Mg5Hg2O7 (R-3m)

This crystal was built from Mg5Zn2O7 (R-3m; itself made from MgO by substitution) by replacing Zn by Hg.

VASP relaxed the cell in PBEsol, with PBE PAW potentials (O, Mg, Hg), a 520 eV cutoff, Gaussian smearing of 0.02 eV. A copy was also relaxed with the machine-learned potential MACE-MPA-0.

Computing times, on virtual CPUs of a shared server
Method | k-points | One run
PBEsol (VASP) | 10×10×10 | 3.1 min on 4 CPUs
MACE-MPA-0 | n/a | under 1 s on 1 CPU
One run is the wall time to compute the 14-atom cell from scratch, at fixed geometry with those k-points, plus any analysis of its bands, orbitals and charges, which differs between methods.

A machine-learned potential finds that this structure, once disturbed, distorts and gains at least 87 meV per atom. Spin-orbit coupling is left out of the properties listed below, though the crystal holds Hg.

Property | PBEsol | MACE-MPA-0
Band gap (eV) | 0.98 | n/a
Formation energy (eV/atom) | −2.020 | −2.037
Volume per atom (Å³) | 10.71 | 11.07
Harmonic-mean electron mass (m_e) | 0.248 | n/a

In PBEsol the gap is indirect; the valence edge is mainly O p; the conduction edge is mainly O p and Hg s. mBJ in the program VASP has no result, as it failed a test of convergence.

At 0 K, MACE-MPA-0 finds it unstable against strain.

The crystal is trigonal (R-3m). Its primitive cell in fractional coordinates:
a, b, c = 3.076, 3.076, 18.381 Å; α, β, γ = 94.8°, 90°, 120°
O 0.5641 0.1283 0.6924
O 0.2911 0.5821 0.8732
O 0 0 0
O 0.7089 0.4179 0.1268
O 0.4359 0.8717 0.3076
O 0.1448 0.2897 0.4345
O 0.8552 0.7103 0.5655
Mg 0.2106 0.4211 0.6317
Mg 0.6447 0.2893 0.934
Mg 0.3553 0.7107 0.066
Mg 0.7894 0.5789 0.3683
Mg 0.5 0 0.5
Hg 0.9276 0.8552 0.7828
Hg 0.0724 0.1448 0.2172

Mg has 6 O at 2.10 to 2.15 Å; Hg has 6 O at 2.43 Å.